Relaxed structures: BaSrZnAs2

In BaSrZnAs2, every Zn atom was replaced by Cd or Hg. Each began in the structure of BaSrZnAs2, and the atoms and the lattice relaxed within its symmetry.

BaSrCdAs2 (P3m1), held on the lattice of BaSrZnAs2, relaxed in PBEsol (VASP):
{"group": "P3m1", "cell": {"a": 4.38, "c": 8.568}, "sites": [["As", "1a", 0, 0, 0.5259], ["As", "1c", "2/3", "1/3", 0.0163], ["Ba", "1b", "1/3", "2/3", 0.2949], ["Cd", "1a", 0, 0, 0.9531], ["Sr", "1b", "1/3", "2/3", 0.7099]]}
